Relaxed structures: SiO2

In SiO2, one Si atom in 12 (site 1 of 2) was replaced by Ga or Bi. All runs used one cell of 36 atoms, in which the atoms and the lattice relaxed.

SiO2 (P-1), relaxed in PBE (VASP):
{"group": "P-1", "cell": {"a": 5.05, "b": 7.503, "c": 7.541, "alpha": 93.75, "beta": 109.55, "gamma": 109.65}, "sites": [["O", "2i", 0.0075, 0.7411, 0.934], ["O", "2i", 0.0482, 0.731, 0.2969], ["O", "2i", 0.1681, 0.2412, 0.4343], ["O", "2i", 0.3393, 0.0598, 0.2059], ["O", "2i", 0.4264, 0.5601, 0.706], ["O", "2i", 0.4801, 0.2313, 0.7973], ["Si", "2i", 0.2246, 0.8257, 0.1596], ["Si", "2i", 0.261, 0.3259, 0.6599], ["Si", "2i", 0.2679, 0.25, 0.25]]}

Ga substituting for Si (site 1 of 2) in SiO2 (P-1), 1 in 12, spin-polarized, relaxed in PBE (VASP):
36
Lattice="7.134 -2.5767 -0.005 1.4137 2.5144 7.0117 0.0237 -10.2401 0.0615" pbc="T T T"
O 5.444 -8.382 0.374
O 5.5 -3.569 0.547
Si 1.507 -9.112 1.192
Si 1.479 -3.949 1.178
O 1.981 -7.593 1.524
O 1.972 -2.451 1.539
O 7.08 -11.858 1.6
O 7.034 -6.626 1.563
Si 5.73 -7.588 1.761
Si 5.747 -2.544 1.792
O 4.459 -1.567 1.946
O 2.445 -10.137 2.043
O 2.361 -5.024 2.028
O 4.432 -6.657 2.11
Si 2.834 -6.53 2.409
Si 2.899 -1.398 2.367
O 6.02 -8.673 2.918
O 5.973 -3.428 3.135
O 2.559 -6.736 4.005
O 2.727 -1.623 3.968
Ga 5.723 -8.97 4.703
Si 5.745 -3.793 4.7
O 6.147 -5.361 4.901
O 3.926 -8.775 4.952
O 4.176 -3.578 5.092
O 5.96 -0.479 5.071
Si 2.752 -7.729 5.291
Si 2.897 -2.584 5.268
O 1.555 -3.48 5.451
O 1.389 1.62 5.457
O 6.792 -7.859 5.681
O 6.718 -2.909 5.68
Si 7.123 -6.291 5.835
Si 7.015 -1.322 5.952
O 3.086 -6.826 6.602
O 3.099 -1.661 6.594

Bi substituting for Si (site 1 of 2) in SiO2 (P-1), 1 in 12, spin-polarized, relaxed in PBE (VASP):
36
Lattice="7.0576 -2.6155 0.1134 1.48 2.4538 7.0411 -0.0441 -10.5912 0.2888" pbc="T T T"
O 5.288 -8.079 0.405
O 5.53 -3.697 0.786
Si 1.52 -9.603 1.403
Si 1.463 -4.247 1.377
O 2.165 -8.177 1.827
O 2.196 -2.877 1.813
O 6.993 -12.218 1.899
Si 5.639 -7.7 1.934
O 2.295 -0.221 1.922
O 6.966 -6.752 1.98
Si 5.781 -2.594 1.963
O 2.174 -5.528 2.088
O 4.492 -1.624 2.157
Si 2.903 -1.599 2.517
O 4.382 -6.895 2.592
O 5.934 -9.127 2.686
Si 2.749 -6.921 2.684
O 6.099 -3.404 3.327
O 2.708 -1.675 4.139
O 2.301 -7.043 4.265
Bi 5.853 -9.379 4.816
Si 5.759 -3.879 4.837
O 6.141 -5.457 4.944
O 3.804 -9.139 4.957
O 4.176 -3.672 5.16
Si 2.875 -2.715 5.392
Si 2.672 -8.108 5.476
O 1.554 -3.671 5.475
O 5.748 -0.671 5.51
O 1.352 1.636 5.477
O 6.705 -3.052 5.902
Si 7.033 -6.323 6.008
O 6.515 -7.857 6.137
Si 6.996 -1.477 6.216
O 3.14 -7.313 6.824
O 3.029 -1.905 6.795
